Monoclinic LiBiV2O7 from first principles

The starting structure is that of Cd2V2O7 (C2/m), with Cd replaced by equal parts of Li and Bi in one ordered arrangement.

Structure relaxed by PBEsol in the program VASP. Also run on that structure: the hybrid B3LYP (VASP) and r2SCAN (VASP). Relaxed separately: the machine-learned potential MACE-MPA-0.

Computing times, on virtual CPUs of a shared server
Method | k-points | One run
PBEsol (VASP) | 5×5×6 | 3.8 min on 1 CPU
r2SCAN (VASP) | 5×5×6 | 2.9 min on 4 CPUs
B3LYP (VASP) | 3×3×3 | 6 min on 8 CPUs
MACE-MPA-0 | n/a | under 1 s on 1 CPU
One run is the wall time to compute the 11-atom cell from scratch, at fixed geometry with those k-points, plus any analysis of its bands, orbitals and charges, which differs between methods.

The B3LYP k-mesh misses a band edge, which was reached by a step of 0.11 eV along the PBEsol bands. Spin-orbit coupling is left out of the properties listed below, though the crystal holds Bi. In PBEsol, the valence edge lies off the points of symmetry and was only roughly located, which at times puts the hole mass 10% or more off.

The crystal is monoclinic, C2 (No. 5), with a = 7.114 Å, b = 8.733 Å, c = 4.918 Å, β = 99.0°. Its sites are Li 2b (0, 0.326, 1/2); O 4c (0.222, 0.342, 0.257), 4c (0.245, 0.156, 0.737), 2a (0, 0.968, 0), 4c (0.387, 0.007, 0.238); V 4c (0.265, 0.496, 0.072); Bi 2b (0, 0.703, 1/2). Li has 6 O at 2.12 to 2.44 Å; V has 4 O at 1.68 to 1.78 Å; Bi has 6 O at 2.21 to 2.47 Å.

At 0 K, PBEsol finds no imaginary vibration at the zone centre.

Property | Method and value
Band gap (eV) | PBEsol gives 2.35, B3LYP gives 3.91, r2SCAN gives 2.63
Formation energy (eV/atom) | PBEsol gives −2.187
Volume per atom (Å³) | PBEsol gives 13.72, MACE-MPA-0 gives 14.78
Bulk modulus (GPa) | MACE-MPA-0 gives 37
Harmonic-mean hole mass (m_e) | PBEsol gives 1.34, r2SCAN gives 1.38
Highest TO phonon at Γ (cm⁻¹) | PBEsol gives 902, MACE-MPA-0 gives 877

In PBEsol the gap is indirect; the valence edge is mainly O p; the conduction edge is mainly V d.